Relaxed structures: CaMgLa4S6

In CaMgLa4S6, a fraction x of the S atoms was replaced by Se. Every composition used one cell of 12 atoms with 6 of these sites, and the atoms and the lattice relaxed.

CaMgLa4S6 (P2/m), relaxed in r2SCAN (VASP):
{"group": "P2/m", "cell": {"a": 7.046, "b": 4.052, "c": 10.06, "beta": 90.04}, "sites": [["Ca", "1e", 0.5, 0.5, 0], ["La", "2m", 0.3338, 0, 0.6657], ["La", "2n", 0.1687, 0.5, 0.336], ["Mg", "1a", 0, 0, 0], ["S", "1c", 0, 0, 0.5], ["S", "1h", 0.5, 0.5, 0.5], ["S", "2m", 0.3208, 0, 0.1507], ["S", "2n", 0.1545, 0.5, 0.8534]]}

CaMgLa4S6 (P2/m), relaxed in PBEsol (VASP):
{"group": "P2/m", "cell": {"a": 6.961, "b": 4.002, "c": 9.931, "beta": 90.03}, "sites": [["Ca", "1e", 0.5, 0.5, 0], ["La", "2m", 0.3335, 0, 0.6669], ["La", "2n", 0.1682, 0.5, 0.3352], ["Mg", "1a", 0, 0, 0], ["S", "1c", 0, 0, 0.5], ["S", "1h", 0.5, 0.5, 0.5], ["S", "2m", 0.3221, 0, 0.1515], ["S", "2n", 0.1551, 0.5, 0.8529]]}

CaMgLa4S6 (P2/m), relaxed in MS-PBEl (VASP):
{"group": "P2/m", "cell": {"a": 7.065, "b": 4.065, "c": 10.087, "beta": 90.02}, "sites": [["Ca", "1e", 0.5, 0.5, 0], ["La", "2m", 0.3341, 0, 0.6633], ["La", "2n", 0.1688, 0.5, 0.338], ["Mg", "1a", 0, 0, 0], ["S", "1c", 0, 0, 0.5], ["S", "1h", 0.5, 0.5, 0.5], ["S", "2m", 0.3203, 0, 0.1526], ["S", "2n", 0.1541, 0.5, 0.8517]]}

CaMgLa4Se2S4 (Pm), relaxed in PBEsol (VASP):
{"group": "Pm", "cell": {"a": 7.072, "b": 4.034, "c": 10.093, "beta": 90.1}, "sites": [["Ca", "1b", 0.4931, 0.5, 0.0027], ["La", "1a", 0.3221, 0, 0.3276], ["La", "1a", 0.6735, 0, 0.6681], ["La", "1b", 0.1643, 0.5, 0.6634], ["La", "1b", 0.8394, 0.5, 0.3315], ["Mg", "1a", 0.0093, 0, 0.0058], ["S", "1a", 0.3253, 0, 0.8454], ["S", "1a", 0.6719, 0, 0.1553], ["S", "1a", 0.9989, 0, 0.4988], ["S", "1b", 0.1546, 0.5, 0.1451], ["Se", "1b", 0.5007, 0.5, 0.4963], ["Se", "1b", 0.8468, 0.5, 0.8601]]}

CaMgLa4Se2S4 (Pm), relaxed in MS-PBEl (VASP):
{"group": "Pm", "cell": {"a": 7.186, "b": 4.094, "c": 10.245, "beta": 90.18}, "sites": [["Ca", "1b", 0.4941, 0.5, 0.0022], ["La", "1a", 0.3196, 0, 0.3321], ["La", "1a", 0.6756, 0, 0.6644], ["La", "1b", 0.1636, 0.5, 0.6603], ["La", "1b", 0.8398, 0.5, 0.3347], ["Mg", "1a", 0.0104, 0, 0.0046], ["S", "1a", 0.3242, 0, 0.8447], ["S", "1a", 0.672, 0, 0.1573], ["S", "1a", 0.9984, 0, 0.4989], ["S", "1b", 0.1533, 0.5, 0.1457], ["Se", "1b", 0.5008, 0.5, 0.4965], ["Se", "1b", 0.8484, 0.5, 0.8585]]}

CaMgLa4Se3S3 (P2/m), relaxed in PBEsol (VASP):
{"group": "P2/m", "cell": {"a": 7.084, "b": 4.1, "c": 10.142, "beta": 90.4}, "sites": [["Ca", "1e", 0.5, 0.5, 0], ["La", "2m", 0.3392, 0, 0.6658], ["La", "2n", 0.1707, 0.5, 0.3356], ["Mg", "1a", 0, 0, 0], ["S", "1h", 0.5, 0.5, 0.5], ["S", "2n", 0.1583, 0.5, 0.8473], ["Se", "1c", 0, 0, 0.5], ["Se", "2m", 0.3178, 0, 0.1482]]}

CaMgLa4Se3S3 (P2/m), relaxed in MS-PBEl (VASP):
{"group": "P2/m", "cell": {"a": 7.187, "b": 4.167, "c": 10.289, "beta": 90.45}, "sites": [["Ca", "1e", 0.5, 0.5, 0], ["La", "2m", 0.3404, 0, 0.6622], ["La", "2n", 0.1711, 0.5, 0.3385], ["Mg", "1a", 0, 0, 0], ["S", "1h", 0.5, 0.5, 0.5], ["S", "2n", 0.1579, 0.5, 0.8464], ["Se", "1c", 0, 0, 0.5], ["Se", "2m", 0.3155, 0, 0.1498]]}

CaMgLa4Se5S (Pm), relaxed in PBEsol (VASP):
{"group": "Pm", "cell": {"a": 7.165, "b": 4.129, "c": 10.316, "beta": 90.19}, "sites": [["Ca", "1b", 0.4922, 0.5, 0.9971], ["La", "1a", 0.3289, 0, 0.6721], ["La", "1a", 0.6668, 0, 0.3319], ["La", "1b", 0.1669, 0.5, 0.3365], ["La", "1b", 0.8385, 0.5, 0.6688], ["Mg", "1a", 0.007, 0, 0.9931], ["S", "1b", 0.1569, 0.5, 0.8503], ["Se", "1a", 0.32, 0, 0.151], ["Se", "1a", 0.678, 0, 0.8494], ["Se", "1a", 0.999, 0, 0.501], ["Se", "1b", 0.5014, 0.5, 0.5039], ["Se", "1b", 0.8443, 0.5, 0.1449]]}

CaMgLa4Se5S (Pm), relaxed in MS-PBEl (VASP):
{"group": "Pm", "cell": {"a": 7.274, "b": 4.195, "c": 10.459, "beta": 90.21}, "sites": [["Ca", "1b", 0.4932, 0.5, 0.9981], ["La", "1a", 0.328, 0, 0.6675], ["La", "1a", 0.6675, 0, 0.3355], ["La", "1b", 0.1663, 0.5, 0.3399], ["La", "1b", 0.8396, 0.5, 0.6653], ["Mg", "1a", 0.0059, 0, 0.9935], ["S", "1b", 0.1564, 0.5, 0.8498], ["Se", "1a", 0.3179, 0, 0.1525], ["Se", "1a", 0.6796, 0, 0.8472], ["Se", "1a", 0.9986, 0, 0.5007], ["Se", "1b", 0.5018, 0.5, 0.5037], ["Se", "1b", 0.8453, 0.5, 0.1464]]}

CaMgLa4Se6 (P2/m), relaxed in PBEsol (VASP):
{"group": "P2/m", "cell": {"a": 7.22, "b": 4.154, "c": 10.371, "beta": 90.0}, "sites": [["Ca", "1e", 0.5, 0.5, 0], ["La", "2m", 0.3336, 0, 0.3336], ["La", "2n", 0.1683, 0.5, 0.6638], ["Mg", "1a", 0, 0, 0], ["Se", "1c", 0, 0, 0.5], ["Se", "1h", 0.5, 0.5, 0.5], ["Se", "2m", 0.3225, 0, 0.8475], ["Se", "2n", 0.1552, 0.5, 0.1482]]}

CaMgLa4Se6 (P2/m), relaxed in MS-PBEl (VASP):
{"group": "P2/m", "cell": {"a": 7.334, "b": 4.22, "c": 10.506, "beta": 90.0}, "sites": [["Ca", "1e", 0.5, 0.5, 0], ["La", "2m", 0.3342, 0, 0.3373], ["La", "2n", 0.169, 0.5, 0.6607], ["Mg", "1a", 0, 0, 0], ["Se", "1c", 0, 0, 0.5], ["Se", "1h", 0.5, 0.5, 0.5], ["Se", "2m", 0.3207, 0, 0.8461], ["Se", "2n", 0.1542, 0.5, 0.1495]]}
